Crystal record: CoAg3Ti3Al (C222)

This crystal was built from CoAg3Al4 (C222; itself made from Al by substitution) by replacing 75% of the Al by Ti in an ordered pattern.

VASP relaxed the cell in PBEsol, with PBE PAW potentials (Al, Ti_sv, Co, Ag), a 450 eV cutoff, Gaussian smearing of 0.1 eV. A copy was also relaxed with the machine-learned potential MACE-MPA-0.

Computing times, on virtual CPUs of a shared Intel Xeon server
Method | k-points | One run
PBEsol (VASP) | 8×8×7 | 2.9 min on 8 CPUs
MACE-MPA-0 | n/a | under 1 s on 1 CPU
One run is the wall time to compute the 8-atom cell from scratch, at fixed geometry with those k-points, plus any analysis of its bands, orbitals and charges, which differs between methods.

Optical values are for the mean permittivity over polarisations, from direct transitions, broadened by 0.1 eV or more, and lack excitons, local fields and phonons. They have a k-mesh of their own (12×12×10), which can leave them a few per cent off. Free electrons have Gaussian fillings of 0.2 eV here, and an assumed damping of 0.1 eV. In tests on known metals, the reflectance of orange or red light was typically 5 points off, but up to 30 in coloured ones such as copper and gold. In tests on known crystals, the index and extinction at 193 nm were typically 0.1 off, and at times 0.6. The density of states is a broadened average over interpolated bands, and can be 20% or more from the value at the Fermi level itself. The spins were started parallel, and another order may lie lower.

data_CoAg3Ti3Al
_symmetry_space_group_name_H-M 'C222'
_symmetry_Int_Tables_number 21
_cell_length_a 5.594
_cell_length_b 7.727
_cell_length_c 5.691
_cell_angle_alpha 90
_cell_angle_beta 90
_cell_angle_gamma 90
loop_
_atom_site_label
_atom_site_fract_x
_atom_site_fract_y
_atom_site_fract_z
Ti1 0.25 0.25 0.7117
Ti2 0 0.5 0
Al1 0 0 0
Co1 0 0 0.5
Ag1 0.25 0.25 0.2302
Ag2 0 0.5 0.5

Formation energy (eV/atom): PBEsol gives 0.015, MACE-MPA-0 gives 0.049
Spin moment per atom (μB): PBEsol gives 0.22
Volume per atom (Å³): PBEsol gives 15.38, MACE-MPA-0 gives 16.05
Reflectance at 589 nm (%): PBEsol gives 57.1
Refractive index at 589 nm: PBEsol gives 3.36
Extinction coefficient at 193 nm: PBEsol gives 2.20
Bulk modulus (GPa): MACE-MPA-0 gives 128
Density of states within 0.4 eV of E_F (states/eV per atom): PBEsol gives 1.01

It has no band gap in PBEsol, and the states at the Fermi level are mainly Ti d.

At 0 K, MACE-MPA-0 finds it unstable, with imaginary vibration in a supercell of 64 atoms (down to 38i cm⁻¹). Its PBEsol energy of mixing from CoAg3Al4 and CoAg3Ti4 in the C222 structure is −29 meV/atom.